Relaxed structures: Ga2PAs

In Ga2PAs, every Ga atom was replaced by Al or In. Each began in the structure of Ga2PAs, and the atoms and the lattice relaxed within its symmetry.

Ga2PAs (R3m), relaxed in MS2 (VASP):
{"group": "R3m", "cell": {"a": 3.917, "c": 19.155}, "sites": [["As", "3a", 0, 0, 0.8748], ["Ga", "3a", 0, 0, 0.0029], ["Ga", "3a", 0, 0, 0.4978], ["P", "3a", 0, 0, 0.3745]]}

Al2PAs (R3m), relaxed in MS2 (VASP):
{"group": "R3m", "cell": {"a": 3.939, "c": 19.306}, "sites": [["Al", "3a", 0, 0, 0.5026], ["Al", "3a", 0, 0, 0.9975], ["As", "3a", 0, 0, 0.1247], ["P", "3a", 0, 0, 0.6252]]}

In2PAs (R3m), relaxed in MS2 (VASP):
{"group": "R3m", "cell": {"a": 4.242, "c": 20.778}, "sites": [["As", "3a", 0, 0, 0.1247], ["In", "3a", 0, 0, 0.5021], ["In", "3a", 0, 0, 0.9978], ["P", "3a", 0, 0, 0.6253]]}

Al2PAs (R3m), held on the lattice of Ga2PAs, relaxed in MS2 (VASP):
{"group": "R3m", "cell": {"a": 3.918, "c": 19.158}, "sites": [["Al", "3a", 0, 0, 0.0026], ["Al", "3a", 0, 0, 0.4975], ["As", "3a", 0, 0, 0.8753], ["P", "3a", 0, 0, 0.3747]]}
